Relaxed structures: CdMg5Te6

In CdMg5Te6, every Te atom was replaced by S or Se. Each began in the structure of CdMg5Te6, and the atoms and the lattice relaxed within its symmetry.

CdMg5Te6 (P3m1), relaxed in HSE06 (VASP):
{"group": "P3m1", "cell": {"a": 4.582, "c": 22.41}, "sites": [["Cd", "1a", 0, 0, 0.0007], ["Mg", "1a", 0, 0, 0.4998], ["Mg", "1b", "1/3", "2/3", 0.1679], ["Mg", "1b", "1/3", "2/3", 0.6657], ["Mg", "1c", "2/3", "1/3", 0.334], ["Mg", "1c", "2/3", "1/3", 0.8314], ["Te", "1a", 0, 0, 0.1275], ["Te", "1a", 0, 0, 0.6246], ["Te", "1b", "1/3", "2/3", 0.2929], ["Te", "1b", "1/3", "2/3", 0.7905], ["Te", "1c", "2/3", "1/3", 0.4588], ["Te", "1c", "2/3", "1/3", 0.9561]]}

CdMg5Te6 (P3m1), relaxed in LDA (GPAW):
{"group": "P3m1", "cell": {"a": 4.505, "c": 22.024}, "sites": [["Cd", "1a", 0, 0, 0.0005], ["Mg", "1a", 0, 0, 0.4999], ["Mg", "1b", "1/3", "2/3", 0.1666], ["Mg", "1b", "1/3", "2/3", 0.6664], ["Mg", "1c", "2/3", "1/3", 0.3333], ["Mg", "1c", "2/3", "1/3", 0.8327], ["Te", "1a", 0, 0, 0.126], ["Te", "1a", 0, 0, 0.625], ["Te", "1b", "1/3", "2/3", 0.2918], ["Te", "1b", "1/3", "2/3", 0.7916], ["Te", "1c", "2/3", "1/3", 0.4584], ["Te", "1c", "2/3", "1/3", 0.9577]]}

CdMg5Te6 (P3m1), relaxed in mBEEF (VASP):
{"group": "P3m1", "cell": {"a": 4.584, "c": 22.432}, "sites": [["Cd", "1a", 0, 0, 0.0008], ["Mg", "1a", 0, 0, 0.4999], ["Mg", "1b", "1/3", "2/3", 0.1679], ["Mg", "1b", "1/3", "2/3", 0.6657], ["Mg", "1c", "2/3", "1/3", 0.334], ["Mg", "1c", "2/3", "1/3", 0.8314], ["Te", "1a", 0, 0, 0.1275], ["Te", "1a", 0, 0, 0.6246], ["Te", "1b", "1/3", "2/3", 0.2928], ["Te", "1b", "1/3", "2/3", 0.7905], ["Te", "1c", "2/3", "1/3", 0.4588], ["Te", "1c", "2/3", "1/3", 0.9561]]}

CdMg5Te6 (P3m1), relaxed in HSEsol (VASP):
{"group": "P3m1", "cell": {"a": 4.546, "c": 22.231}, "sites": [["Cd", "1a", 0, 0, 0.0006], ["Mg", "1a", 0, 0, 0.4998], ["Mg", "1b", "1/3", "2/3", 0.1673], ["Mg", "1b", "1/3", "2/3", 0.666], ["Mg", "1c", "2/3", "1/3", 0.3337], ["Mg", "1c", "2/3", "1/3", 0.832], ["Te", "1a", 0, 0, 0.1268], ["Te", "1a", 0, 0, 0.6248], ["Te", "1b", "1/3", "2/3", 0.2924], ["Te", "1b", "1/3", "2/3", 0.791], ["Te", "1c", "2/3", "1/3", 0.4586], ["Te", "1c", "2/3", "1/3", 0.9569]]}

CdMg5S6 (P3m1), relaxed in HSE06 (VASP):
{"group": "P3m1", "cell": {"a": 4.028, "c": 19.734}, "sites": [["Cd", "1a", 0, 0, 0.0016], ["Mg", "1a", 0, 0, 0.4998], ["Mg", "1b", "1/3", "2/3", 0.1704], ["Mg", "1b", "1/3", "2/3", 0.6645], ["Mg", "1c", "2/3", "1/3", 0.3351], ["Mg", "1c", "2/3", "1/3", 0.8289], ["S", "1a", 0, 0, 0.1306], ["S", "1a", 0, 0, 0.6239], ["S", "1b", "1/3", "2/3", 0.2946], ["S", "1b", "1/3", "2/3", 0.7886], ["S", "1c", "2/3", "1/3", 0.4592], ["S", "1c", "2/3", "1/3", 0.9528]]}

CdMg5S6 (P3m1), relaxed in PBEsol (VASP):
{"group": "P3m1", "cell": {"a": 4.018, "c": 19.657}, "sites": [["Cd", "1a", 0, 0, 0.0016], ["Mg", "1a", 0, 0, 0.4997], ["Mg", "1b", "1/3", "2/3", 0.1695], ["Mg", "1b", "1/3", "2/3", 0.6648], ["Mg", "1c", "2/3", "1/3", 0.3346], ["Mg", "1c", "2/3", "1/3", 0.8296], ["S", "1a", 0, 0, 0.1299], ["S", "1a", 0, 0, 0.6241], ["S", "1b", "1/3", "2/3", 0.294], ["S", "1b", "1/3", "2/3", 0.7893], ["S", "1c", "2/3", "1/3", 0.4591], ["S", "1c", "2/3", "1/3", 0.9538]]}

CdMg5S6 (P3m1), relaxed in r2SCAN (VASP):
{"group": "P3m1", "cell": {"a": 4.024, "c": 19.72}, "sites": [["Cd", "1a", 0, 0, 0.0018], ["Mg", "1a", 0, 0, 0.4998], ["Mg", "1b", "1/3", "2/3", 0.1704], ["Mg", "1b", "1/3", "2/3", 0.6645], ["Mg", "1c", "2/3", "1/3", 0.3351], ["Mg", "1c", "2/3", "1/3", 0.8288], ["S", "1a", 0, 0, 0.1308], ["S", "1a", 0, 0, 0.6239], ["S", "1b", "1/3", "2/3", 0.2945], ["S", "1b", "1/3", "2/3", 0.7886], ["S", "1c", "2/3", "1/3", 0.4592], ["S", "1c", "2/3", "1/3", 0.9526]]}

CdMg5S6 (P3m1), relaxed in LDA (GPAW):
{"group": "P3m1", "cell": {"a": 3.975, "c": 19.432}, "sites": [["Cd", "1a", 0, 0, 0.0015], ["Mg", "1a", 0, 0, 0.4997], ["Mg", "1b", "1/3", "2/3", 0.1689], ["Mg", "1b", "1/3", "2/3", 0.6651], ["Mg", "1c", "2/3", "1/3", 0.3344], ["Mg", "1c", "2/3", "1/3", 0.8301], ["S", "1a", 0, 0, 0.1292], ["S", "1a", 0, 0, 0.6243], ["S", "1b", "1/3", "2/3", 0.2936], ["S", "1b", "1/3", "2/3", 0.7897], ["S", "1c", "2/3", "1/3", 0.459], ["S", "1c", "2/3", "1/3", 0.9545]]}

CdMg5S6 (P3m1), relaxed in HSEsol (VASP):
{"group": "P3m1", "cell": {"a": 4.004, "c": 19.593}, "sites": [["Cd", "1a", 0, 0, 0.0016], ["Mg", "1a", 0, 0, 0.4997], ["Mg", "1b", "1/3", "2/3", 0.1698], ["Mg", "1b", "1/3", "2/3", 0.6647], ["Mg", "1c", "2/3", "1/3", 0.3348], ["Mg", "1c", "2/3", "1/3", 0.8294], ["S", "1a", 0, 0, 0.13], ["S", "1a", 0, 0, 0.6241], ["S", "1b", "1/3", "2/3", 0.2942], ["S", "1b", "1/3", "2/3", 0.7891], ["S", "1c", "2/3", "1/3", 0.4591], ["S", "1c", "2/3", "1/3", 0.9535]]}

CdMg5Se6 (P3m1), relaxed in HSE06 (VASP):
{"group": "P3m1", "cell": {"a": 4.229, "c": 20.7}, "sites": [["Cd", "1a", 0, 0, 0.0014], ["Mg", "1a", 0, 0, 0.4998], ["Mg", "1b", "1/3", "2/3", 0.1697], ["Mg", "1b", "1/3", "2/3", 0.6648], ["Mg", "1c", "2/3", "1/3", 0.3348], ["Mg", "1c", "2/3", "1/3", 0.8296], ["Se", "1a", 0, 0, 0.1298], ["Se", "1a", 0, 0, 0.6241], ["Se", "1b", "1/3", "2/3", 0.2941], ["Se", "1b", "1/3", "2/3", 0.7892], ["Se", "1c", "2/3", "1/3", 0.4591], ["Se", "1c", "2/3", "1/3", 0.9538]]}

CdMg5Se6 (P3m1), relaxed in r2SCAN (VASP):
{"group": "P3m1", "cell": {"a": 4.224, "c": 20.683}, "sites": [["Cd", "1a", 0, 0, 0.0016], ["Mg", "1a", 0, 0, 0.4998], ["Mg", "1b", "1/3", "2/3", 0.1697], ["Mg", "1b", "1/3", "2/3", 0.6647], ["Mg", "1c", "2/3", "1/3", 0.3348], ["Mg", "1c", "2/3", "1/3", 0.8295], ["Se", "1a", 0, 0, 0.13], ["Se", "1a", 0, 0, 0.6241], ["Se", "1b", "1/3", "2/3", 0.2941], ["Se", "1b", "1/3", "2/3", 0.7891], ["Se", "1c", "2/3", "1/3", 0.4591], ["Se", "1c", "2/3", "1/3", 0.9536]]}

CdMg5Se6 (P3m1), relaxed in mBEEF (VASP):
{"group": "P3m1", "cell": {"a": 4.226, "c": 20.692}, "sites": [["Cd", "1a", 0, 0, 0.0013], ["Mg", "1a", 0, 0, 0.4998], ["Mg", "1b", "1/3", "2/3", 0.1701], ["Mg", "1b", "1/3", "2/3", 0.6647], ["Mg", "1c", "2/3", "1/3", 0.335], ["Mg", "1c", "2/3", "1/3", 0.8291], ["Se", "1a", 0, 0, 0.1302], ["Se", "1a", 0, 0, 0.6241], ["Se", "1b", "1/3", "2/3", 0.2944], ["Se", "1b", "1/3", "2/3", 0.7889], ["Se", "1c", "2/3", "1/3", 0.4592], ["Se", "1c", "2/3", "1/3", 0.9532]]}

CdMg5Se6 (P3m1), relaxed in HSEsol (VASP):
{"group": "P3m1", "cell": {"a": 4.2, "c": 20.538}, "sites": [["Cd", "1a", 0, 0, 0.0013], ["Mg", "1a", 0, 0, 0.4998], ["Mg", "1b", "1/3", "2/3", 0.169], ["Mg", "1b", "1/3", "2/3", 0.6651], ["Mg", "1c", "2/3", "1/3", 0.3344], ["Mg", "1c", "2/3", "1/3", 0.8301], ["Se", "1a", 0, 0, 0.1291], ["Se", "1a", 0, 0, 0.6243], ["Se", "1b", "1/3", "2/3", 0.2937], ["Se", "1b", "1/3", "2/3", 0.7896], ["Se", "1c", "2/3", "1/3", 0.459], ["Se", "1c", "2/3", "1/3", 0.9545]]}
